Computed properties of KNaGa2O4 (P1)

This crystal was built from KNaIn2O4 (C2/m; itself made from NaRhO2 by substitution) by replacing In by Ga, then rearranging the Na and K atoms into a pattern of space group P1.

PBEsol: plane-wave DFT (VASP), gave the structure
HSE06@PBE: hybrid DFT (GPAW), at the PBEsol geometry

Computing times, on virtual CPUs of a shared server
Method | k-points | One run
PBEsol (VASP) | 4×3×3 | not given
r2SCAN+rVV10 (VASP) | 4×3×3 | not given
HSE06@PBE (GPAW) | 2×2×2 | 2.9 min on 4 CPUs
One run is the wall time to compute the 24-atom cell from scratch, at fixed geometry with those k-points, plus any analysis of its bands, orbitals and charges, which differs between methods.

The crystal is triclinic (P1). Its primitive cell in POSCAR format:
KNaGa2O4
1.0
0.8914 -3.0227 -5.1798
-5.7743 4.5373 -0.0925
5.7848 4.5565 0.1084
O Na K Ga
12 3 3 6
Direct
0.6 0.7069 0.0249
0.6087 0.0538 0.3555
0.5988 0.3824 0.6854
0.8704 0.6124 0.2967
0.8704 0.9558 0.6255
0.879 0.2926 0.9602
0.1058 0.0497 0.3578
0.1103 0.3825 0.6845
0.1072 0.7091 0.0341
0.3818 0.9556 0.6245
0.3772 0.2901 0.9638
0.3771 0.6137 0.3066
0.4911 0.3348 0.3293
0.4861 0.6609 0.6536
0.9937 0.3364 0.3301
0.4921 0.0005 0.9917
0.9883 0.9994 0.9933
0.9925 0.6697 0.6627
0.7413 0.1706 0.6539
0.739 0.4984 0.9963
0.7388 0.8314 0.329
0.2413 0.4981 0.9964
0.2413 0.8315 0.3295
0.2415 0.1724 0.6551

Property | PBEsol | HSE06@PBE
Band gap (eV) | 2.95 | 4.68
Formation energy (eV/atom) | −1.828 | n/a
Volume per atom (Å³) | 11.37 | n/a

In PBEsol the gap is direct in this ordered cell; the valence edge is mainly O p; the conduction edge is mainly Ga s and O s.

At 0 K, the machine-learned potential SevenNet-0 finds no imaginary vibration in a supercell of 48 atoms.